Crystal record: Na2BiInTe4 (P2/m)

Na2BiInTe4 was modelled from Na2BiInSe4 (P2/m) by replacing Se by Te.

Structure relaxed by r2SCAN in our DFT code. Relaxed separately: the hybrid HSE06 (our DFT code), PBEsol (our DFT code) and the machine-learned potential SevenNet-0.

Computing times, on virtual CPUs of a shared Intel Xeon server
Method | k-points | One run
r2SCAN (our DFT code) | 4×7×4 | 4.1 min on 1 CPU
PBEsol (our DFT code) | 4×7×4 | 2 min on 1 CPU
MS1 (VASP) | 4×7×4 | not given
r2SCAN+rVV10+SOC (our DFT code) | 4×7×4 | 1.9 min on 4 CPUs
HSE06 (our DFT code) | 3×4×3 | 2.1 min on 2 CPUs
HSE12s (our DFT code) | 3×4×3 | 2.3 min on 2 CPUs
SevenNet-0 | n/a | under 1 s on 1 CPU
One run is the wall time to compute the 8-atom cell from scratch, at fixed geometry with those k-points, plus any analysis of its bands, orbitals and charges, which differs between methods. Semilocal runs correct the energies, forces and stresses of HSE06 (our DFT code) and HSE12s (our DFT code) for a coarse k-mesh, and a single run's time leaves them out.

Spin-orbit coupling is left out of the properties listed below, though the crystal holds Bi and Te. The HSE06 k-mesh is coarse, which can put its gap about 0.05 eV off.

Property | r2SCAN | HSE06 | PBEsol | SevenNet-0
Band gap (eV) | 0.37 | 0.60 | 0.07 | n/a
Formation energy (eV/atom) | −0.670 | −0.625 | −0.516 | −0.582
Volume per atom (Å³) | 31.73 | 31.57 | 30.89 | 32.41
Bulk modulus (GPa) | n/a | n/a | 31 | 26
Harmonic-mean electron mass (m_e) | 0.299 | 0.285 | n/a | n/a
Harmonic-mean hole mass (m_e) | 0.61 | 0.56 | n/a | n/a

In r2SCAN the gap is indirect; the valence edge is mainly Te p; the conduction edge is mainly In s and Te p.

At 0 K, r2SCAN finds no imaginary vibration at the zone centre.

The crystal is monoclinic (P2/m). Its primitive cell in JSON:
{"lattice_angstrom": [[7.6111, 0.0, 0.0007], [0.0, 4.3925, 0.0], [-2.5239, 0.0, 7.5927]], "species": ["Na", "Na", "Te", "Te", "Te", "Te", "In", "Bi"], "fractional": [[0.0, 0.0, 0.0], [0.5, 0.5, 0.0], [0.255, 0.0, 0.7339], [0.745, 0.0, 0.2661], [0.2697, 0.5, 0.2744], [0.7303, 0.5, 0.7256], [0.5, 0.0, 0.5], [0.0, 0.5, 0.5]]}

Na has 6 Te at 3.21 to 3.32 Å; In has 6 Te at 3.03 Å; Bi has 6 Te at 3.13 Å.